Crystal record: Ca2GdTaO6 (P21/c)

The starting structure is Materials Project mp-1227496.

Method
VASP relaxed the atoms and the lattice in PBE+U, with PBE PAW potentials (O, Ca_pv, Gd, Ta_pv), a 520 eV cutoff, Gaussian smearing of 0.05 eV, U = 6 eV on Gd f and 5×4×3 k-points along the computed cell's own vectors. The spins are collinear and spin–orbit coupling is left out, so no moment has an orbital part. An atom's moment is the part within a sphere round it, so the atoms' moments needn't add up to the cell's. In a test, a search of spin orders like the one below ended with antiparallel spins for three in four known antiferromagnets, and with parallel ones for seven in eight ferromagnets.

Computing times, on virtual CPUs of a shared server
Method | k-points | Work | Runs | Total CPU time
PBE+U (VASP) | 5×4×3 | 1 cell of 20 atoms, relaxed | 3 | 3.8 h
A total includes any relaxation, mostly from another method's geometry, and further runs for band edges, spin states, other properties or references, whose cells and meshes can differ.

The PBE+U formation energy is against the pure elements, each relaxed by the same method. It includes the fitted corrections of Wang et al. (2021) that the Materials Project uses: −0.687 eV for each O. In a test on known compounds, such values lay typically 0.05 eV per atom from measured enthalpies, and over 0.18 in one case of ten. It doesn't show whether the crystal is stable against other compounds.

Structure
The crystal is monoclinic (P21/c). Its 20-atom cell in JSON:
{"lattice_angstrom": [[5.6508, 0.0, 0.0022], [0.0, 5.8991, 0.0], [-5.6407, 0.0, 8.173]], "species": ["O", "O", "O", "O", "O", "O", "O", "O", "O", "O", "O", "O", "Ca", "Ca", "Ca", "Ca", "Gd", "Gd", "Ta", "Ta"], "fractional": [[0.7654, 0.3203, 0.555], [0.7654, 0.1797, 0.055], [0.2346, 0.6797, 0.445], [0.2346, 0.8203, 0.945], [0.3473, 0.4464, 0.7305], [0.3473, 0.0536, 0.2305], [0.6527, 0.5536, 0.2695], [0.6527, 0.9464, 0.7695], [0.1042, 0.284, 0.9302], [0.1042, 0.216, 0.4302], [0.8958, 0.716, 0.0698], [0.8958, 0.784, 0.5698], [0.2405, 0.0527, 0.7551], [0.2405, 0.4473, 0.2551], [0.7595, 0.9473, 0.2449], [0.7595, 0.5527, 0.7449], [0.5, 0.0, 0.5], [0.5, 0.5, 0.0], [0.0, 0.5, 0.5], [0.0, 0.0, 0.0]]}

Spin moments in μB, in the same order of atoms:
PBE+U: −0.01 −0.01 −0.01 −0.01 −0.01 −0.01 −0.01 −0.01 −0.01 −0.01 −0.01 −0.01 0.00 0.00 0.00 0.00 6.84 6.84 0.00 0.00

Results
Property | Method and value
Net spin moment of the 20-atom cell | PBE+U gives 14.00 μB
Formation energy | PBE+U gives −3.579 eV/atom
Volume | PBE+U gives 13.63 Å³ per atom

In PBE+U the state given has parallel spins, and a gap at the computed k-points. Its spins started with sizes of 7 μB on Gd. The crystal was first relaxed from a start with parallel spins, and one other pattern of signs was then tried at that geometry. The first state is the one given. The other had antiparallel spins that cancel, and lay within 1 meV per atom of Gd of it, above or below. So small a difference leaves the true order open. The relaxation kept the symmetry of the atoms and their starting spins. Any distortions of under 0.02 Å were then averaged out.